Relaxed structures: SnPbGe2

Biaxial strain was applied to SnPbGe2 in the (110) plane. Positive strain is tensile. Indices refer to the conventional cell of the ordered crystal (P-4m2). On the cubic axes of the simpler crystal in which Pb and Sn aren't told apart, (110) is of the type {100}. The atoms and the rest of the lattice relaxed, so that the only stress is the imposed one.

SnPbGe2 (P-4m2), -0.5% biaxial strain in the (110) plane, relaxed in PBEsol (GPAW):
{"group": "C222", "cell": {"a": 6.176, "b": 6.238, "c": 6.179}, "sites": [["Ge", "4k", 0.25, 0.25, 0.2573], ["Pb", "2a", 0, 0, 0], ["Sn", "2c", 0, 0.5, 0.5]]}

SnPbGe2 (P-4m2), -1% biaxial strain in the (110) plane, relaxed in PBEsol (GPAW):
{"group": "C222", "cell": {"a": 6.145, "b": 6.269, "c": 6.148}, "sites": [["Ge", "4k", 0.25, 0.25, 0.2573], ["Pb", "2a", 0, 0, 0], ["Sn", "2c", 0, 0.5, 0.5]]}

SnPbGe2 (P-4m2), -1.5% biaxial strain in the (110) plane, relaxed in PBEsol (GPAW):
{"group": "C222", "cell": {"a": 6.114, "b": 6.3, "c": 6.117}, "sites": [["Ge", "4k", 0.25, 0.25, 0.2573], ["Pb", "2a", 0, 0, 0], ["Sn", "2c", 0, 0.5, 0.5]]}

SnPbGe2 (P-4m2), -1.5% biaxial strain in the (110) plane, other dimensions held, relaxed in PBEsol (GPAW):
{"group": "C222", "cell": {"a": 6.114, "b": 6.207, "c": 6.117}, "sites": [["Ge", "4k", 0.25, 0.25, 0.2572], ["Pb", "2a", 0, 0, 0], ["Sn", "2c", 0, 0.5, 0.5]]}
